CoPdGe2 (P21)

The starting structure is that of CoSi (P2_13), with half of the Co replaced by Pd and Si replaced by Ge in one ordered arrangement.

GPAW relaxed the cell in PBEsol, with GPAW's PBE PAW data sets, plane waves to 650 eV, Gaussian smearing of 0.1 eV. A copy was also relaxed with the machine-learned potential MACE-MPA-0.

Computing times, on virtual CPUs of a shared server
Method | k-points | One run
PBEsol (GPAW) | 8×8×8 | 5.3 min on 8 CPUs
MACE-MPA-0 | n/a | under 1 s on 1 CPU
One run is the wall time to compute the 8-atom cell from scratch, at fixed geometry with those k-points, plus any analysis of its bands, orbitals and charges, which differs between methods.

The density of states is a broadened average over interpolated bands, and can be 20% or more from the value at the Fermi level itself. The properties listed below are for a state with no moment on Co.

The crystal is monoclinic, P21 (No. 4), with a = 4.771 Å, b = 4.753 Å, c = 4.865 Å, β = 90.5°. Its sites are Co 2a (0.622, 0.360, 0.371); Ge 2a (0.100, 0.163, 0.355), 2a (0.414, 0.344, 0.818); Pd 2a (0.112, 0.634, 0.132).

At 0 K, MACE-MPA-0 finds no imaginary vibration in a supercell of 64 atoms.

Property | PBEsol | MACE-MPA-0
Formation energy (eV/atom) | −0.272 | −0.226
Volume per atom (Å³) | 13.79 | 14.19
Bulk modulus (GPa) | n/a | 96
Density of states at E_F (states/eV per atom) | 0.52 | n/a

It has no band gap in PBEsol.